Relaxed structures: Li2MgSnGe2

Biaxial strain was applied to Li2MgSnGe2 in the (0001) plane. Positive strain is tensile. Indices refer to the conventional cell of the ordered crystal (R3m). The atoms and the rest of the lattice relaxed, so that the only stress is the imposed one.

Li2MgSnGe2 (R3m), -0.8% biaxial strain in the (0001) plane, relaxed in PBE (VASP):
{"group": "R3m", "cell": {"a": 4.464, "c": 22.141}, "sites": [["Ge", "3a", 0, 0, 0.1217], ["Ge", "3a", 0, 0, 0.6273], ["Li", "3a", 0, 0, 0.2558], ["Li", "3a", 0, 0, 0.7447], ["Mg", "3a", 0, 0, 0.9943], ["Sn", "3a", 0, 0, 0.5063]]}

Li2MgSnGe2 (R3m), +0.8% biaxial strain in the (0001) plane, relaxed in PBE (VASP):
{"group": "R3m", "cell": {"a": 4.536, "c": 21.98}, "sites": [["Ge", "3a", 0, 0, 0.3723], ["Ge", "3a", 0, 0, 0.8787], ["Li", "3a", 0, 0, 0.2541], ["Li", "3a", 0, 0, 0.7442], ["Mg", "3a", 0, 0, 0.0064], ["Sn", "3a", 0, 0, 0.4943]]}

Li2MgSnGe2 (R3m), +1.6% biaxial strain in the (0001) plane, relaxed in PBE (VASP):
{"group": "R3m", "cell": {"a": 4.572, "c": 21.901}, "sites": [["Ge", "3a", 0, 0, 0.1212], ["Ge", "3a", 0, 0, 0.6278], ["Li", "3a", 0, 0, 0.2558], ["Li", "3a", 0, 0, 0.7465], ["Mg", "3a", 0, 0, 0.9932], ["Sn", "3a", 0, 0, 0.5054]]}

Li2MgSnGe2 (R3m), +1.6% biaxial strain in the (0001) plane, other dimensions held, relaxed in PBE (VASP):
{"group": "R3m", "cell": {"a": 4.572, "c": 22.06}, "sites": [["Ge", "3a", 0, 0, 0.1214], ["Ge", "3a", 0, 0, 0.6276], ["Li", "3a", 0, 0, 0.2558], ["Li", "3a", 0, 0, 0.7461], ["Mg", "3a", 0, 0, 0.9934], ["Sn", "3a", 0, 0, 0.5056]]}
